Crystal record: Fe2Ti4Ge5 (Ibam)

The starting structure is that of Ti4Cr2Ge5 (Ibam), with Cr replaced by Fe.

VASP relaxed the atoms and the lattice in PBE, with PBE PAW potentials (Ti_pv, Fe_pv, Ge_d), a 520 eV cutoff, Gaussian smearing of 0.1 eV and 5×5×5 k-points along the computed cell's own vectors. The spins are collinear and spin–orbit coupling is left out, so no moment has an orbital part. An atom's moment is the part within a sphere round it, so the atoms' moments needn't add up to the cell's. In a test, such moments on V to Ni lay typically 0.2 to 0.4 μB from measured ordered moments. In a test, a search of spin orders like the one below ended with antiparallel spins for three in four known antiferromagnets, and with parallel ones for seven in eight ferromagnets.

Computing times, on virtual CPUs of a shared server
Method | k-points | Work | Runs | Total CPU time
PBE (VASP) | 5×5×5 | 1 cell of 22 atoms, relaxed | 8 | 15 h
A total includes any relaxation, mostly from another method's geometry, and further runs for band edges, spin states, other properties or references, whose cells and meshes can differ.

The PBE formation energy is against the pure elements, each relaxed by the same method, and has no fitted corrections. In a test on known compounds, such values lay typically 0.05 eV per atom from measured enthalpies, and over 0.18 in one case of ten. It doesn't show whether the crystal is stable against other compounds.

The crystal is orthorhombic (Ibam). Its 22-atom cell in POSCAR format:
Fe2Ti4Ge5
1.0
0 0 5.068
7.9018 0 0
-3.9509 8.1899 2.534
Ti Fe Ge
8 4 10
Direct
0.3579 0.0381 0.2841
0.6421 0.9619 0.7159
0.1421 0.754 0.7159
0.8579 0.246 0.2841
0.0627 0.1986 0.8745
0.9373 0.8014 0.1255
0.4373 0.324 0.1255
0.5627 0.676 0.8745
0.9458 0.3042 0.6084
0.5542 0.6958 0.3916
0.0542 0.6958 0.3916
0.4458 0.3042 0.6084
0.2144 0.9871 0.5712
0.7856 0.0129 0.4288
0.2856 0.4159 0.4288
0.7144 0.5841 0.5712
0.4247 0.6707 0.1507
0.5753 0.3293 0.8493
0.0753 0.52 0.8493
0.9247 0.48 0.1507
0.25 0 0
0.75 0 0

Spin moments in μB, in the same order of atoms:
PBE: −0.06 0.06 0.06 −0.06 0.10 −0.10 −0.10 0.10 2.04 −2.04 −2.04 2.04 0.01 −0.01 −0.01 0.01 0.02 −0.02 −0.02 0.02 0.00 0.00

Net spin moment of the 22-atom cell: PBE gives 0.00 μB
Formation energy: PBE gives −0.482 eV/atom
Volume: PBE gives 14.91 Å³ per atom

In PBE the state given has antiparallel spins that cancel, and no gap or one of under 0.1 eV. Its spins started with sizes of 3 μB on Fe. The crystal was first relaxed from a start with parallel spins, and two other patterns of signs were then tried at that geometry. The lower lay 24 meV per atom of Fe below the first state, so it was relaxed in its turn and is the one given. The first had parallel spins, with a net moment of 7.86 μB for this cell. An order that wasn't tried may lie lower. The relaxation kept the symmetry of the atoms and their starting spins. Any distortions of under 0.02 Å were then averaged out.